Relaxed structures: EuB3O6

One point defect at a time was put into EuB3O6: B vacancy (4-fold site); O vacancy (site 2 of 3). The perfect cell has 40 atoms. Its lattice was held, and the atoms relaxed.

EuB3O6 (C2/c), spin-polarized, relaxed in PBEsol:
{"group": "C2/c", "cell": {"a": 9.732, "b": 8.085, "c": 6.273, "beta": 126.42}, "sites": [["B", "4e", 0, 0.2226, 0.25], ["B", "8f", 0.228, 0.4341, 0.5888], ["Eu", "4e", 0, 0.2051, 0.75], ["O", "8f", 0.1013, 0.3159, 0.4947], ["O", "8f", 0.1038, 0.114, 0.2066], ["O", "8f", 0.2054, 0.41, 0.0037]]}

A neutral B vacancy (4-fold site) in EuB3O6 (C2/c), 40-atom cell, spin-polarized, relaxed in PBEsol:
{"group": "C2", "cell": {"a": 10.35, "b": 8.085, "c": 9.732, "beta": 102.74}, "sites": [["B", "2a", 0, 0.8997, 0], ["B", "4c", 0.077, 0.5675, 0.2996], ["B", "4c", 0.0814, 0.0558, 0.8082], ["B", "4c", 0.1669, 0.1858, 0.451], ["B", "4c", 0.1726, 0.6875, 0.9449], ["B", "4c", 0.2463, 0.3481, 0.2517], ["Eu", "2a", 0, 0.324, 0], ["Eu", "2b", 0, 0.8101, 0.5], ["Eu", "4c", 0.2374, 0.4239, 0.7421], ["O", "4c", 0.021, 0.0083, 0.126], ["O", "4c", 0.0376, 0.5599, 0.654], ["O", "4c", 0.1217, 0.4391, 0.2274], ["O", "4c", 0.1226, 0.213, 0.8303], ["O", "4c", 0.1227, 0.8073, 0.02], ["O", "4c", 0.1253, 0.2938, 0.539], ["O", "4c", 0.1278, 0.0282, 0.4248], ["O", "4c", 0.131, 0.9404, 0.7285], ["O", "4c", 0.1376, 0.5278, 0.9389], ["O", "4c", 0.1379, 0.7162, 0.3277], ["O", "4c", 0.2299, 0.233, 0.1298], ["O", "4c", 0.2366, 0.7464, 0.6194]]}

A neutral O vacancy (site 2 of 3) in EuB3O6 (C2/c), 40-atom cell, spin-polarized, relaxed in PBEsol:
39
Lattice="1.1365 -4.0424 5.0487 1.1365 4.0424 5.0487 -9.7324 0 -0.0095" pbc="T T T"
O -2.069 -0.891 1.456
B -8.608 -0.49 2.014
O -5.653 1.529 2.428
O -4.78 -0.752 2.471
O -8.709 0.739 2.467
O -7.721 -1.448 2.602
B -4.833 0.503 2.895
O -1.648 0.867 3.599
Eu -7.687 2.39 3.748
B -8.005 -1.986 3.835
Eu -2.689 -1.506 3.811
B -2.799 1.746 3.836
O -8.785 -3.12 3.917
O -3.982 0.871 3.971
B -0.678 0.508 4.568
O -0.628 -0.776 4.91
O -5.7 3.467 4.903
O -1.849 -3.347 5.04
O -4.675 -2.4 5.011
O -7.479 -1.594 5.023
O -6.709 0.714 5.021
O 0.115 1.522 5.049
O -2.711 2.462 5.082
B -6.694 -0.521 5.477
B -1.858 3.493 5.497
O -3.443 -0.779 6.144
O -8.315 3.096 6.058
Eu -4.742 1.683 6.167
B -4.641 -1.726 6.281
B 0.219 2.251 6.281
Eu 0.147 -2.466 6.355
O -5.798 -0.838 6.516
B -2.816 -0.658 7.366
O 0.276 1.479 7.509
O 1.222 -0.752 7.588
O -1.776 -1.47 7.682
B 1.143 0.507 7.954
O -3.253 0.392 8.168
B -3.816 0.421 9.492
